Crystal record: Au2Zn2Al (Cmc21)

The starting structure is a calculated one from the Alexandria database (agm003405638).

How was it computed?
PBEsol: plane-wave DFT, gave the structure
PET-OMat-S: machine-learned potential, relaxed for itself
r2SCAN: meta-GGA DFT, relaxed for itself

Computing times, on virtual CPUs of a shared Intel Xeon server
Method | k-points | One run
PBEsol | 8×8×7 | 3.3 min on 2 CPUs
r2SCAN | 8×8×7 | 74 s on 6 CPUs
HSE06 | 8×8×7 | 7.8 min on 12 CPUs
HSE12 | 8×8×7 | 5.5 min on 12 CPUs
PET-OMat-S | n/a | under 1 s on 1 CPU
One run is the wall time to compute the 10-atom cell from scratch, at fixed geometry with those k-points, plus any analysis of its bands, orbitals and charges, which differs between methods.

PBEsol: This metal's phonons change too much with the k-mesh or smearing to give. The density of states is a broadened average over interpolated bands, and can be 20% or more from the value at the Fermi level itself.

Where are the atoms?
The crystal is orthorhombic (Cmc21). Its primitive cell in JSON:
{"lattice_angstrom": [[2.1879, -6.8346, 0.0], [2.1879, 6.8346, 0.0], [0.0, 0.0, 5.2799]], "species": ["Al", "Al", "Zn", "Zn", "Zn", "Zn", "Au", "Au", "Au", "Au"], "fractional": [[0.8614, 0.1386, 0.9409], [0.1386, 0.8614, 0.4409], [0.6607, 0.3393, 0.0602], [0.3393, 0.6607, 0.5602], [0.5415, 0.4585, 0.6653], [0.4585, 0.5415, 0.1653], [0.9484, 0.0516, 0.491], [0.0516, 0.9484, 0.991], [0.7307, 0.2693, 0.5423], [0.2693, 0.7307, 0.0423]]}

What does the calculation predict?
Method | Formation energy (eV/atom) | Volume per atom (Å³) | Bulk modulus (GPa) | Density of states at E_F (states/eV per atom)
PBEsol | −0.270 | 15.79 | n/a | 0.21
PET-OMat-S | −0.272 | 16.87 | 79 | n/a
r2SCAN | −0.265 | 16.30 | 96 | 0.21

It has no band gap in PBEsol. It has none in HSE06 or HSE12 either.

What is known of its stability?
At 0 K, PBEsol finds it unstable against strain.